Relaxed structures: WPtNi

Shear strain was applied to WPtNi between [001] and [100]. The strain is the decrease of the right angle between them, in hundredths of a radian. Indices refer to the conventional cell of the ordered crystal (Imm2). Only the atoms relaxed in the strained cells.

WPtNi (Imm2), +1.2% shear strain between [001] and [100], relaxed in PBEsol (VASP):
{"group": "Cm", "cell": {"a": 8.406, "b": 3.761, "c": 2.715, "beta": 108.15}, "sites": [["Ni", "2a", 0.1631, 0.5, 0.6633], ["Pt", "2a", 0.3322, 0, 0.3335], ["W", "2a", 0.0046, 0, 0.0032]]}

WPtNi (Imm2), +2.4% shear strain between [001] and [100], relaxed in PBEsol (VASP):
{"group": "Cm", "cell": {"a": 8.375, "b": 3.761, "c": 2.715, "beta": 107.53}, "sites": [["Ni", "2a", 0.1631, 0.5, 0.6636], ["Pt", "2a", 0.3322, 0, 0.3348], ["W", "2a", 0.0046, 0, 0.0016]]}

WPtNi (Imm2), +3.6% shear strain between [001] and [100], relaxed in PBEsol (VASP):
{"group": "Cm", "cell": {"a": 8.345, "b": 3.761, "c": 2.715, "beta": 106.91}, "sites": [["Ni", "2a", 0.1631, 0.5, 0.6638], ["Pt", "2a", 0.3323, 0, 0.336], ["W", "2a", 0.0046, 0, 0.0001]]}
